Relaxed structures: Pd4Au3Ag2In3

The amount of Hg in Pd4Au3Ag2In3 was varied, by putting it in place of one In atom (next to 3 Ag, 4 Au and 5 Pd) in cells of 36 and 24 atoms. In each cell the atoms and the lattice relaxed.

Pd4Au3Ag2In3 (Imm2), relaxed in r2SCAN:
{"group": "Imm2", "cell": {"a": 4.158, "b": 12.335, "c": 8.04}, "sites": [["Ag", "4d", 0, 0.3377, 0.7513], ["Au", "2b", 0, 0.5, 0.4927], ["Au", "4d", 0, 0.1665, 0.5034], ["In", "2b", 0, 0.5, 0.017], ["In", "4d", 0, 0.163, 0.9922], ["Pd", "2a", 0, 0, 0.2494], ["Pd", "2a", 0, 0, 0.7493], ["Pd", "4d", 0, 0.327, 0.2489]]}

Hg substituting for In (next to 3 Ag, 4 Au and 5 Pd) in Pd4Au3Ag2In3 (Imm2), 11.1% Hg, relaxed in r2SCAN:
36
Lattice="0 0.002 -8.0628 6.1922 6.1996 -4.0329 6.1922 -6.1996 4.0329" pbc="T T T"
Ag 6.192 4.18 -10.096
Au 2.06 2.063 -8.083
Au 6.192 2.074 -8.091
Ag 4.134 -2.018 -6.051
Ag 8.251 -2.018 -6.051
Pd 6.192 -0.03 -6.08
Pd 6.192 4.098 -6.066
Pd 2.07 0.001 -6.044
Pd 10.315 0.001 -6.044
Ag 4.142 2.016 -6.047
Ag 8.242 2.016 -6.047
In 6.192 6.197 -4.163
Au 4.132 -4.136 -4.05
In 2.063 -2.02 -3.969
In 6.192 -2.017 -3.962
In 10.321 -2.02 -3.969
Au 4.127 -0.011 -3.972
Au 8.257 -0.011 -3.972
In 2.073 2.02 -3.97
Hg 6.192 2.037 -3.986
In 10.312 2.02 -3.97
Ag 6.192 -4.188 -2.025
Pd 4.124 -2.146 -2.011
Pd 8.261 -2.146 -2.011
Pd 2.065 0.006 -2.008
Pd 6.192 -0.008 -1.993
Pd 10.319 0.006 -2.008
Pd 4.107 2.146 -1.994
Pd 8.277 2.146 -1.994
In 4.133 0.003 -0.129
In 8.251 0.003 -0.129
Au 6.192 -6.19 0.048
Au 6.192 -2.082 -0.035
Au 2.08 -2.05 -0.024
Au 10.305 -2.05 -0.024
Pd 6.192 -4.06 2.021

Hg substituting for In (next to 3 Ag, 4 Au and 5 Pd) in Pd4Au3Ag2In3 (Imm2), 11.1% Hg, relaxed in PBE:
36
Lattice="0 0.0023 -8.1377 6.2562 6.2612 -4.0707 6.2562 -6.2612 4.0707" pbc="T T T"
Ag 6.256 4.219 -10.188
Au 2.082 2.083 -8.159
Au 6.256 2.093 -8.167
Au 10.43 2.083 -8.159
Ag 4.175 -2.039 -6.107
Ag 8.337 -2.039 -6.107
Pd 2.091 0.002 -6.1
Pd 6.256 -0.028 -6.135
Pd 10.422 0.002 -6.1
Ag 4.185 2.038 -6.104
Ag 8.327 2.038 -6.104
Pd 6.256 4.139 -6.123
In 6.256 6.257 -4.199
In 2.085 -2.041 -4.008
In 6.256 -2.037 -4.001
In 10.427 -2.041 -4.008
Au 4.172 -0.009 -4.008
Au 8.341 -0.009 -4.008
In 2.095 2.042 -4.009
In 10.418 2.042 -4.009
Hg 6.256 2.058 -4.025
Ag 6.256 -4.227 -2.043
Pd 4.167 -2.164 -2.03
Pd 8.346 -2.164 -2.03
Pd 2.086 0.006 -2.028
Pd 6.256 -0.007 -2.012
Pd 10.426 0.006 -2.028
Pd 4.151 2.164 -2.013
Pd 8.361 2.164 -2.013
In 4.175 0.002 -0.127
In 8.338 0.002 -0.127
Au 6.256 -6.252 0.05
Au 2.098 -2.071 -0.025
Au 6.256 -2.099 -0.035
Au 10.414 -2.071 -0.025
Pd 6.256 -4.102 2.04

Hg substituting for In (next to 3 Ag, 4 Au and 5 Pd) in Pd4Au3Ag2In3 (Imm2), 16.7% Hg, relaxed in r2SCAN:
24
Lattice="-2.0677 -6.2435 4.0043 2.0685 6.2394 3.9984 -8.2595 -0.0043 -0.0008" pbc="T T T"
Ag -8.264 -2.053 1.985
Ag -4.127 -2.036 1.999
Pd -6.197 -0.038 1.963
Pd -2.064 -0.002 1.999
Ag -4.139 2.025 1.998
Ag 0.011 2.031 2.001
Au -8.261 -4.162 3.977
Au -4.131 -4.168 3.991
Au -0.001 -0.007 4.049
Hg -6.193 2.04 4.041
Au -4.112 4.155 3.966
Au -0.011 4.171 3.975
In -6.197 -2.035 4.065
In -2.064 -2.035 4.065
Au -4.129 -0.016 4.059
In -2.063 2.024 4.061
Pd -4.128 -2.161 6.006
Pd -8.262 -2.124 5.985
Pd -6.192 -0.008 6.024
Pd -2.066 0 6.014
Pd -4.106 2.152 6.021
Pd -0.02 2.151 6.022
In -4.13 0 7.878
In 0.002 -0.003 7.883

Hg substituting for In (next to 3 Ag, 4 Au and 5 Pd) in Pd4Au3Ag2In3 (Imm2), 16.7% Hg, relaxed in PBE:
24
Lattice="-2.0884 -6.3038 4.0423 2.0891 6.2993 4.0358 -8.3429 -0.004 -0.0007" pbc="T T T"
Ag -8.347 -2.074 2.006
Ag -4.169 -2.057 2.018
Pd -6.259 -0.036 1.983
Pd -2.085 -0.002 2.019
Ag -4.181 2.046 2.017
Ag 0.011 2.052 2.019
Au -8.345 -4.204 4.014
Au -4.173 -4.209 4.028
Au -4.157 4.196 4.003
Au -0.008 4.21 4.012
In -6.259 -2.055 4.101
In -2.086 -2.056 4.101
Au -8.342 -0.01 4.087
Au -4.172 -0.013 4.098
In -2.085 2.045 4.097
Hg -6.256 2.06 4.078
Pd -8.345 -2.143 6.041
Pd -4.17 -2.179 6.063
Pd -6.255 -0.008 6.081
Pd -2.087 -0.001 6.07
Pd -4.148 2.17 6.077
Pd -0.02 2.167 6.077
In -4.171 -0.002 7.956
In 0.001 -0.004 7.961
